Relaxed structures: PbHgZn2Te4

One point defect at a time was put into PbHgZn2Te4: Te vacancy (next to 2 Hg and 2 Zn); Te vacancy (next to 1 Hg, 1 Pb and 2 Zn); Pb interstitial. The perfect cell has 32 atoms. Its lattice was held, and the atoms relaxed.

PbHgZn2Te4 (Pmm2), relaxed in HSE06:
{"group": "Pmm2", "cell": {"a": 4.517, "b": 9.202, "c": 6.691}, "sites": [["Hg", "1a", 0, 0, 0.006], ["Pb", "1b", 0, 0.5, 0.9944], ["Te", "1c", 0.5, 0, 0.7469], ["Te", "1d", 0.5, 0.5, 0.6795], ["Te", "2g", 0, 0.232, 0.2855], ["Zn", "2h", 0.5, 0.2336, 0.5011]]}

A neutral Te vacancy (next to 2 Hg and 2 Zn) in PbHgZn2Te4 (Pmm2), 32-atom cell, relaxed in HSE06:
{"group": "Fmm2", "cell": {"a": 18.066, "b": 18.405, "c": 13.382}, "sites": [["Hg", "8d", 0.0762, 0, 0.1203], ["Hg", "8d", 0.1324, 0, 0.6348], ["Pb", "16e", 0.127, 0.2463, 0.1231], ["Te", "4a", 0, 0, 0.7497], ["Te", "8b", 0.25, 0.25, 0.2816], ["Te", "8c", 0, 0.2471, 0.78], ["Te", "8d", 0.2326, 0, 0.242], ["Te", "16e", 0.1262, 0.113, 0.9774], ["Te", "16e", 0.1281, 0.1142, 0.486], ["Zn", "8c", 0, 0.1166, 0.8735], ["Zn", "8c", 0, 0.1487, 0.4116], ["Zn", "16e", 0.2492, 0.1134, 0.8662]]}

A neutral Te vacancy (next to 2 Hg and 2 Zn) in PbHgZn2Te4 (Pmm2), 32-atom cell, relaxed in PBEsol:
{"group": "Fmm2", "cell": {"a": 17.85, "b": 18.084, "c": 13.301}, "sites": [["Hg", "8d", 0.0769, 0, 0.1257], ["Hg", "8d", 0.1329, 0, 0.635], ["Pb", "16e", 0.1263, 0.2456, 0.1219], ["Te", "4a", 0, 0, 0.75], ["Te", "8b", 0.25, 0.25, 0.2812], ["Te", "8c", 0, 0.2461, 0.781], ["Te", "8d", 0.2305, 0, 0.2414], ["Te", "16e", 0.1266, 0.1114, 0.9766], ["Te", "16e", 0.1288, 0.1143, 0.4852], ["Zn", "8c", 0, 0.116, 0.8742], ["Zn", "8c", 0, 0.1498, 0.4127], ["Zn", "16e", 0.2494, 0.1137, 0.8652]]}

A neutral Te vacancy (next to 2 Hg and 2 Zn) in PbHgZn2Te4 (Pmm2), 32-atom cell, relaxed in r2SCAN:
{"group": "Fmm2", "cell": {"a": 17.983, "b": 18.258, "c": 13.443}, "sites": [["Hg", "8d", 0.0763, 0, 0.1252], ["Hg", "8d", 0.133, 0, 0.6353], ["Pb", "16e", 0.1263, 0.2459, 0.1221], ["Te", "4a", 0, 0, 0.7503], ["Te", "8b", 0.25, 0.25, 0.2806], ["Te", "8c", 0, 0.247, 0.7809], ["Te", "8d", 0.2315, 0, 0.2431], ["Te", "16e", 0.1264, 0.1121, 0.9763], ["Te", "16e", 0.1282, 0.1143, 0.4847], ["Zn", "8c", 0, 0.1165, 0.8739], ["Zn", "8c", 0, 0.1494, 0.4118], ["Zn", "16e", 0.2493, 0.1142, 0.8659]]}

A neutral Te vacancy (next to 1 Hg, 1 Pb and 2 Zn) in PbHgZn2Te4 (Pmm2), 32-atom cell, relaxed in HSE06:
31
Lattice="-9.033 0 6.6908 9.033 0 6.6908 0 9.2024 6.6908" pbc="T T T"
Hg 0 1.433 2.273
Zn -2.629 2.149 3.561
Zn 2.629 2.149 3.561
Hg 0 0.022 6.634
Pb 0 4.767 6.674
Te -4.498 2.058 8.456
Te 4.498 2.058 8.456
Te 0 2.161 8.465
Te -4.442 6.999 8.541
Te 4.442 6.999 8.541
Te 0 7.42 8.474
Zn -2.251 2.021 9.971
Zn 2.251 2.021 9.971
Zn -2.115 7 9.971
Zn 2.115 7 9.971
Te -6.858 4.585 11.153
Te 6.858 4.585 11.153
Te -2.149 4.55 11.259
Te 2.149 4.55 11.259
Te -2.329 9.143 11.675
Te 2.329 9.143 11.675
Hg -4.802 9.015 13.228
Hg 4.802 9.015 13.228
Pb -4.537 4.574 13.265
Pb 4.537 4.574 13.265
Pb 0 4.182 13.358
Te 0 6.874 14.965
Zn -2.244 7.101 16.541
Zn 2.244 7.101 16.541
Te -1.997 9.124 18.268
Te 1.997 9.124 18.268

A neutral Te vacancy (next to 1 Hg, 1 Pb and 2 Zn) in PbHgZn2Te4 (Pmm2), 32-atom cell, relaxed in PBEsol:
31
Lattice="-8.9248 0 6.6505 8.9248 0 6.6505 0 9.0419 6.6505" pbc="T T T"
Hg 0 1.457 2.383
Zn -2.507 2.109 3.48
Zn 2.507 2.109 3.48
Hg 0 0.011 6.566
Pb 0 4.724 6.653
Te -4.457 2.023 8.414
Te 4.457 2.023 8.414
Te 0 2.127 8.411
Te 0 7.383 8.417
Te -4.393 6.863 8.515
Te 4.393 6.863 8.515
Zn -2.226 1.991 9.913
Zn 2.226 1.991 9.913
Zn -2.083 6.88 9.909
Zn 2.083 6.88 9.909
Te -6.799 4.514 11.077
Te 6.799 4.514 11.077
Te -2.116 4.462 11.177
Te 2.116 4.462 11.177
Te -2.319 8.979 11.594
Te 2.319 8.979 11.594
Pb -4.49 4.492 13.172
Pb 4.49 4.492 13.172
Hg -4.767 8.856 13.151
Hg 4.767 8.856 13.151
Pb 0 4.032 13.306
Te 0 6.726 14.869
Zn -2.196 6.963 16.443
Zn 2.196 6.963 16.443
Te -1.919 8.961 18.159
Te 1.919 8.961 18.159

A neutral Te vacancy (next to 1 Hg, 1 Pb and 2 Zn) in PbHgZn2Te4 (Pmm2), 32-atom cell, relaxed in r2SCAN:
31
Lattice="-8.9917 0 6.7215 8.9917 0 6.7215 0 9.1289 6.7215" pbc="T T T"
Hg 0 1.509 2.399
Zn -2.58 2.128 3.554
Zn 2.58 2.128 3.554
Hg 0 0.041 6.642
Pb 0 4.758 6.706
Te -4.495 2.035 8.505
Te 4.495 2.035 8.505
Te 0 2.158 8.512
Te 0 7.402 8.525
Te -4.423 6.926 8.608
Te 4.423 6.926 8.608
Zn -2.252 2.019 10.01
Zn 2.252 2.019 10.01
Zn -2.096 6.955 10.024
Zn 2.096 6.955 10.024
Te -6.836 4.552 11.189
Te 6.836 4.552 11.189
Te -2.144 4.514 11.305
Te 2.144 4.514 11.305
Te -2.337 9.071 11.725
Te 2.337 9.071 11.725
Pb -4.528 4.53 13.323
Pb 4.528 4.53 13.323
Hg -4.823 8.901 13.29
Hg 4.823 8.901 13.29
Pb 0 4.097 13.417
Te 0 6.803 15.016
Zn -2.213 7.03 16.605
Zn 2.213 7.03 16.605
Te -1.961 9.051 18.324
Te 1.961 9.051 18.324

A neutral Pb interstitial in PbHgZn2Te4 (Pmm2), 32-atom cell, relaxed in HSE06:
33
Lattice="-9.033 0 6.6908 9.033 0 6.6908 0 9.2024 6.6908" pbc="T T T"
Te -0.047 2.155 1.634
Zn 2.103 2.113 3.2
Te -2.243 0.171 4.882
Te 2.227 0.069 4.975
Hg -4.729 0.523 6.04
Hg 4.609 0.216 6.434
Pb 0.079 5.098 6.445
Hg -0.03 0.304 6.768
Pb 3.835 4.6 6.81
Pb -4.021 4.503 6.963
Hg 1.938 8.045 7.603
Pb -0.891 8.569 7.682
Te -0.038 2.596 8.395
Te -4.637 1.873 8.523
Te 4.64 2.211 8.477
Te 4.511 7.027 8.632
Zn -2.362 2.269 9.936
Zn 2.356 2.305 9.862
Zn 6.908 2.346 9.929
Te -0.044 6.161 9.955
Zn -2.582 6.946 10.328
Zn 2.551 6.806 10.481
Te -7.031 4.634 10.871
Te 6.877 4.736 11.159
Te 1.976 0.112 11.283
Te -2.089 0.099 11.519
Te -3.001 4.486 11.467
Te 2.761 4.383 11.663
Pb -0.148 4.82 12.803
Te -0.045 7.141 14.967
Te 4.558 7.218 15.121
Zn 2.226 7.142 16.41
Zn -2.151 7.157 16.603

A neutral Pb interstitial in PbHgZn2Te4 (Pmm2), 32-atom cell, relaxed in PBEsol:
33
Lattice="-8.9248 0 6.6505 8.9248 0 6.6505 0 9.0419 6.6505" pbc="T T T"
Te -0.016 2.03 1.592
Zn 2.076 2.077 3.195
Te 2.187 0.078 4.934
Te -2.252 0.18 4.864
Hg -4.696 0.364 6.191
Hg 4.586 0.192 6.347
Pb 0.053 5.031 6.409
Hg -0.074 0.346 6.721
Pb 3.688 4.54 6.821
Pb -3.888 4.453 6.882
Hg 1.782 7.736 7.425
Pb -1.044 8.304 7.678
Te 4.594 2.148 8.416
Te -0.028 2.574 8.414
Te -4.567 1.944 8.524
Zn 2.364 2.28 9.834
Zn 6.843 2.281 9.828
Zn -2.325 2.286 9.929
Te -0.052 6.008 9.896
Zn -2.561 6.815 10.329
Zn 2.512 6.772 10.299
Te -6.94 4.572 10.79
Te 6.804 4.662 10.982
Te 1.926 0.132 11.266
Te -1.998 0.084 11.423
Te -2.958 4.427 11.507
Te 2.799 4.386 11.519
Pb -0.075 4.665 12.781
Te 0.003 7.01 14.844
Te -4.432 7.024 15.122
Te 4.508 7.087 15.066
Zn 2.193 7.054 16.348
Zn -2.088 7.042 16.437

A neutral Pb interstitial in PbHgZn2Te4 (Pmm2), 32-atom cell, relaxed in r2SCAN:
33
Lattice="-8.9917 0 6.7215 8.9917 0 6.7215 0 9.1289 6.7215" pbc="T T T"
Te -0.049 2.117 1.647
Zn 2.084 2.092 3.217
Te -2.257 0.168 4.916
Te 2.207 0.07 4.991
Hg -4.759 0.556 6.06
Hg 4.609 0.248 6.42
Pb 0.081 5.093 6.435
Hg -0.044 0.337 6.814
Pb 3.776 4.564 6.876
Pb -3.951 4.458 7.004
Hg 1.952 7.968 7.622
Pb -0.879 8.442 7.707
Te 4.616 2.185 8.534
Te -0.046 2.618 8.454
Te -4.626 1.858 8.582
Te 4.516 6.965 8.691
Zn 2.339 2.291 9.908
Zn -2.363 2.263 9.988
Zn 6.878 2.303 9.976
Te -0.049 6.147 10.005
Zn -2.597 6.874 10.404
Zn 2.553 6.745 10.529
Te -6.98 4.6 10.903
Te 6.849 4.691 11.176
Te 1.923 0.106 11.304
Te -2.044 0.101 11.544
Te -3.003 4.438 11.555
Te 2.773 4.338 11.728
Pb -0.14 4.755 12.88
Te -0.035 7.076 15.025
Te 4.545 7.158 15.198
Zn 2.22 7.081 16.468
Zn -2.117 7.095 16.668
